Relaxed structures: AlAsO4

The crystal structure of AlAsO4 was changed from I-4 to I41md or Cmmm. The composition was held, and the atoms and the lattice relaxed within each structure's symmetry.

AlAsO4 (I-4), relaxed in r2SCAN (VASP):
{"group": "I-4", "cell": {"a": 5.093, "c": 7.57}, "sites": [["Al", "2a", 0, 0, 0], ["As", "2d", 0, 0.5, 0.75], ["O", "8g", 0.1276, 0.2579, 0.8743]]}

AlAsO4 (I41md), relaxed in PBEsol (Quantum ESPRESSO):
{"group": "I4_1md", "cell": {"a": 6.21, "c": 5.717}, "sites": [["Al", "4a", 0, 0, 0.7504], ["As", "4a", 0, 0, 0.2303], ["O", "8b", 0, 0.1901, 0.487], ["O", "8b", 0, 0.1962, 0.9988]]}

AlAsO4 (Cmmm), relaxed in PBEsol (Quantum ESPRESSO):
{"group": "Cmmm", "cell": {"a": 6.039, "b": 6.377, "c": 2.857}, "sites": [["Al", "2a", 0, 0, 0], ["As", "2c", 0, 0.5, 0.5], ["O", "4h", 0.198, 0, 0.5], ["O", "4i", 0, 0.3084, 0]]}
